Relaxed structures: Ga2BP3

In Ga2BP3, one P atom in 18 (site 2 of 3) was replaced by S or Se. All runs used one cell of 36 atoms, in which the atoms and the lattice relaxed.

S substituting for P (site 2 of 3) in Ga2BP3 (Cc), 1 in 18, relaxed in LDA:
36
Lattice="0.0308 2.4517 -7.6805 -7.6647 2.4532 0.0313 0.0503 9.9635 0.0522" pbc="T T T"
Ga -2.569 4.91 -7.614
Ga -5.119 7.419 -7.602
B -0.037 7.439 -7.594
P -1.241 8.717 -6.649
P -3.555 10.994 -6.521
P -6.623 8.695 -6.357
P -1.07 3.79 -6.237
P -3.986 6.032 -6.16
P -6.15 13.746 -6.173
B -7.567 7.424 -5.162
Ga -2.609 2.498 -5.114
Ga -2.475 7.439 -5.13
Ga -5.043 9.9 -5.106
Ga -7.588 12.338 -5.069
B -5.159 4.936 -5.03
P -6.347 6.225 -4.092
P -1.028 6.058 -4.001
P -4.084 3.735 -3.803
P -3.643 8.779 -3.639
S -1.396 11.035 -3.569
P -6.183 11.252 -3.607
Ga -2.492 4.955 -2.573
B -4.991 12.421 -2.576
Ga -7.546 4.995 -2.533
Ga -5.117 7.428 -2.467
Ga -0.012 7.461 -2.476
B -2.616 9.945 -2.442
P -3.783 11.226 -1.493
P -6.169 3.541 -1.441
P -1.513 8.751 -1.241
P -1.128 3.813 -1.093
P -3.648 6.294 -1.091
P -6.542 8.535 -1.003
B -2.47 7.473 -0.053
Ga -5.02 9.938 0.023
Ga -7.584 12.402 0.036

Se substituting for P (site 2 of 3) in Ga2BP3 (Cc), 1 in 18, relaxed in LDA:
36
Lattice="0.0357 2.4656 -7.7023 -7.6868 2.4548 0.0322 0.0572 9.9908 0.0428" pbc="T T T"
Ga -2.567 4.941 -7.65
Ga -5.117 7.439 -7.614
B -0.034 7.468 -7.62
P -1.236 8.735 -6.668
P -3.571 11.023 -6.553
P -6.634 8.722 -6.378
P -1.067 3.822 -6.275
P -3.982 6.052 -6.173
P -6.15 13.794 -6.211
Ga -2.652 2.558 -5.184
B -7.585 7.449 -5.183
Ga -2.47 7.46 -5.14
Ga -5.04 9.917 -5.119
Ga -7.552 12.341 -5.133
B -5.172 4.959 -5.046
P -6.352 6.257 -4.114
P -1.025 6.075 -4.016
P -4.103 3.755 -3.818
P -3.657 8.782 -3.643
Se -1.374 11.085 -3.6
P -6.185 11.271 -3.624
Ga -2.495 4.97 -2.588
B -4.998 12.452 -2.596
Ga -7.505 5.055 -2.51
Ga -5.132 7.442 -2.471
Ga -0.011 7.486 -2.492
B -2.671 9.918 -2.4
P -3.802 11.25 -1.492
P -6.173 3.546 -1.435
P -1.524 8.756 -1.233
P -1.124 3.836 -1.103
P -3.656 6.304 -1.094
P -6.569 8.555 -1.014
B -2.474 7.479 -0.046
Ga -5.043 9.957 0.011
Ga -7.603 12.433 0.022
